Relaxed structures: Nb4TaN5

A uniaxial stress strained Nb4TaN5 along [0001]. Positive strain is tensile. The atoms and the rest of the lattice relaxed, so that the only stress is the imposed one.

Nb4TaN5 (P-6m2), -2% uniaxial strain along [0001], relaxed in PBEsol (VASP):
{"group": "P-6m2", "cell": {"a": 2.943, "c": 14.013}, "sites": [["N", "1c", "1/3", "2/3", 0], ["N", "2h", "1/3", "2/3", 0.1998], ["N", "2h", "1/3", "2/3", 0.4003], ["Nb", "2i", "2/3", "1/3", 0.0999], ["Nb", "2i", "2/3", "1/3", 0.2996], ["Ta", "1f", "2/3", "1/3", 0.5]]}

Nb4TaN5 (P-6m2), -1% uniaxial strain along [0001], relaxed in PBEsol (VASP):
{"group": "P-6m2", "cell": {"a": 2.938, "c": 14.156}, "sites": [["N", "1c", "1/3", "2/3", 0], ["N", "2h", "1/3", "2/3", 0.1998], ["N", "2h", "1/3", "2/3", 0.4003], ["Nb", "2i", "2/3", "1/3", 0.0999], ["Nb", "2i", "2/3", "1/3", 0.2996], ["Ta", "1f", "2/3", "1/3", 0.5]]}

Nb4TaN5 (P-6m2), +1% uniaxial strain along [0001], relaxed in PBEsol (VASP):
{"group": "P-6m2", "cell": {"a": 2.927, "c": 14.442}, "sites": [["N", "1c", "1/3", "2/3", 0], ["N", "2h", "1/3", "2/3", 0.1999], ["N", "2h", "1/3", "2/3", 0.4004], ["Nb", "2i", "2/3", "1/3", 0.0999], ["Nb", "2i", "2/3", "1/3", 0.2997], ["Ta", "1f", "2/3", "1/3", 0.5]]}

Nb4TaN5 (P-6m2), +2% uniaxial strain along [0001], relaxed in PBEsol (VASP):
{"group": "P-6m2", "cell": {"a": 2.922, "c": 14.585}, "sites": [["N", "1c", "1/3", "2/3", 0], ["N", "2h", "1/3", "2/3", 0.1999], ["N", "2h", "1/3", "2/3", 0.4004], ["Nb", "2i", "2/3", "1/3", 0.0999], ["Nb", "2i", "2/3", "1/3", 0.2997], ["Ta", "1f", "2/3", "1/3", 0.5]]}

Nb4TaN5 (P-6m2), +2% uniaxial strain along [0001], other dimensions held, relaxed in PBEsol (VASP):
{"group": "P-6m2", "cell": {"a": 2.932, "c": 14.585}, "sites": [["N", "1c", "1/3", "2/3", 0], ["N", "2h", "1/3", "2/3", 0.1999], ["N", "2h", "1/3", "2/3", 0.4005], ["Nb", "2i", "2/3", "1/3", 0.0999], ["Nb", "2i", "2/3", "1/3", 0.2997], ["Ta", "1f", "2/3", "1/3", 0.5]]}
